Relaxed structures: Ni3Ge

In Ni3Ge, one Ni atom in 24 was replaced by Nb or Re. All runs used one cell of 32 atoms, in which the atoms and the lattice relaxed.

Ni3Ge (Pm-3m), relaxed in GAM (VASP):
{"group": "Pm-3m", "cell": {"a": 3.554}, "sites": [["Ge", "1a", 0, 0, 0], ["Ni", "3c", 0, 0.5, 0.5]]}

Nb substituting for Ni in Ni3Ge (Pm-3m), 1 in 24, relaxed in r2SCAN (our DFT code):
{"group": "P4/mmm", "cell": {"a": 7.151, "c": 7.092}, "sites": [["Ge", "4j", 0.2639, 0.2639, 0], ["Ge", "4k", 0.2489, 0.2489, 0.5], ["Nb", "1a", 0, 0, 0], ["Ni", "1b", 0, 0, 0.5], ["Ni", "1c", 0.5, 0.5, 0], ["Ni", "1d", 0.5, 0.5, 0.5], ["Ni", "2e", 0, 0.5, 0.5], ["Ni", "2f", 0, 0.5, 0], ["Ni", "8s", 0, 0.2546, 0.2517], ["Ni", "8t", 0.2498, 0.5, 0.2543]]}

Nb substituting for Ni in Ni3Ge (Pm-3m), 1 in 24, relaxed in PBEsol (our DFT code):
{"group": "P4/mmm", "cell": {"a": 7.13, "c": 7.079}, "sites": [["Ge", "4j", 0.2632, 0.2632, 0], ["Ge", "4k", 0.2491, 0.2491, 0.5], ["Nb", "1a", 0, 0, 0], ["Ni", "1b", 0, 0, 0.5], ["Ni", "1c", 0.5, 0.5, 0], ["Ni", "1d", 0.5, 0.5, 0.5], ["Ni", "2e", 0, 0.5, 0.5], ["Ni", "2f", 0, 0.5, 0], ["Ni", "8s", 0, 0.2544, 0.252], ["Ni", "8t", 0.2498, 0.5, 0.2541]]}

Nb substituting for Ni in Ni3Ge (Pm-3m), 1 in 24, relaxed in GAM (VASP):
{"group": "P4/mmm", "cell": {"a": 7.192, "c": 7.135}, "sites": [["Ge", "4j", 0.2625, 0.2625, 0], ["Ge", "4k", 0.2493, 0.2493, 0.5], ["Nb", "1a", 0, 0, 0], ["Ni", "1b", 0, 0, 0.5], ["Ni", "1c", 0.5, 0.5, 0], ["Ni", "1d", 0.5, 0.5, 0.5], ["Ni", "2e", 0, 0.5, 0.5], ["Ni", "2f", 0, 0.5, 0], ["Ni", "8s", 0, 0.2544, 0.2518], ["Ni", "8t", 0.2503, 0.5, 0.2539]]}

Nb substituting for Ni in Ni3Ge (Pm-3m), 1 in 24, relaxed in r2SCAN+rVV10 (our DFT code):
{"group": "P4/mmm", "cell": {"a": 7.127, "c": 7.068}, "sites": [["Ge", "4j", 0.2638, 0.2638, 0], ["Ge", "4k", 0.2489, 0.2489, 0.5], ["Nb", "1a", 0, 0, 0], ["Ni", "1b", 0, 0, 0.5], ["Ni", "1c", 0.5, 0.5, 0], ["Ni", "1d", 0.5, 0.5, 0.5], ["Ni", "2e", 0, 0.5, 0.5], ["Ni", "2f", 0, 0.5, 0], ["Ni", "8s", 0, 0.2546, 0.2518], ["Ni", "8t", 0.2498, 0.5, 0.2543]]}

Nb substituting for Ni in Ni3Ge (Pm-3m), 1 in 24, relaxed in HSE06 (our DFT code):
{"group": "P4/mmm", "cell": {"a": 7.151, "c": 7.067}, "sites": [["Ge", "4j", 0.2655, 0.2655, 0], ["Ge", "4k", 0.2482, 0.2482, 0.5], ["Nb", "1a", 0, 0, 0], ["Ni", "1b", 0, 0, 0.5], ["Ni", "1c", 0.5, 0.5, 0], ["Ni", "1d", 0.5, 0.5, 0.5], ["Ni", "2e", 0, 0.5, 0.5], ["Ni", "2f", 0, 0.5, 0], ["Ni", "8s", 0, 0.2531, 0.25], ["Ni", "8t", 0.2493, 0.5, 0.2548]]}

Re substituting for Ni in Ni3Ge (Pm-3m), 1 in 24, relaxed in r2SCAN (our DFT code):
{"group": "P4/mmm", "cell": {"a": 7.099, "c": 7.123}, "sites": [["Ge", "4j", 0.2566, 0.2566, 0], ["Ge", "4k", 0.2507, 0.2507, 0.5], ["Ni", "1b", 0, 0, 0.5], ["Ni", "1c", 0.5, 0.5, 0], ["Ni", "1d", 0.5, 0.5, 0.5], ["Ni", "2e", 0, 0.5, 0.5], ["Ni", "2f", 0, 0.5, 0], ["Ni", "8s", 0, 0.2525, 0.2536], ["Ni", "8t", 0.2499, 0.5, 0.2512], ["Re", "1a", 0, 0, 0]]}

Re substituting for Ni in Ni3Ge (Pm-3m), 1 in 24, relaxed in PBEsol (our DFT code):
{"group": "P4/mmm", "cell": {"a": 7.085, "c": 7.104}, "sites": [["Ge", "4j", 0.2568, 0.2568, 0], ["Ge", "4k", 0.2507, 0.2507, 0.5], ["Ni", "1b", 0, 0, 0.5], ["Ni", "1c", 0.5, 0.5, 0], ["Ni", "1d", 0.5, 0.5, 0.5], ["Ni", "2e", 0, 0.5, 0.5], ["Ni", "2f", 0, 0.5, 0], ["Ni", "8s", 0, 0.2525, 0.2533], ["Ni", "8t", 0.2498, 0.5, 0.2514], ["Re", "1a", 0, 0, 0]]}

Re substituting for Ni in Ni3Ge (Pm-3m), 1 in 24, relaxed in GAM (VASP):
{"group": "P4/mmm", "cell": {"a": 7.139, "c": 7.154}, "sites": [["Ge", "4j", 0.2561, 0.2561, 0], ["Ge", "4k", 0.2506, 0.2506, 0.5], ["Ni", "1b", 0, 0, 0.5], ["Ni", "1c", 0.5, 0.5, 0], ["Ni", "1d", 0.5, 0.5, 0.5], ["Ni", "2e", 0, 0.5, 0.5], ["Ni", "2f", 0, 0.5, 0], ["Ni", "8s", 0, 0.2521, 0.2523], ["Ni", "8t", 0.25, 0.5, 0.2514], ["Re", "1a", 0, 0, 0]]}

Re substituting for Ni in Ni3Ge (Pm-3m), 1 in 24, relaxed in r2SCAN+rVV10 (our DFT code):
{"group": "P4/mmm", "cell": {"a": 7.075, "c": 7.099}, "sites": [["Ge", "4j", 0.2567, 0.2567, 0], ["Ge", "4k", 0.2507, 0.2507, 0.5], ["Ni", "1b", 0, 0, 0.5], ["Ni", "1c", 0.5, 0.5, 0], ["Ni", "1d", 0.5, 0.5, 0.5], ["Ni", "2e", 0, 0.5, 0.5], ["Ni", "2f", 0, 0.5, 0], ["Ni", "8s", 0, 0.2526, 0.2536], ["Ni", "8t", 0.2499, 0.5, 0.2513], ["Re", "1a", 0, 0, 0]]}

Re substituting for Ni in Ni3Ge (Pm-3m), 1 in 24, relaxed in HSE06 (our DFT code):
{"group": "P4/mmm", "cell": {"a": 7.092, "c": 7.113}, "sites": [["Ge", "4j", 0.2576, 0.2576, 0], ["Ge", "4k", 0.251, 0.251, 0.5], ["Ni", "1b", 0, 0, 0.5], ["Ni", "1c", 0.5, 0.5, 0], ["Ni", "1d", 0.5, 0.5, 0.5], ["Ni", "2e", 0, 0.5, 0.5], ["Ni", "2f", 0, 0.5, 0], ["Ni", "8s", 0, 0.2514, 0.2534], ["Ni", "8t", 0.2495, 0.5, 0.2511], ["Re", "1a", 0, 0, 0]]}
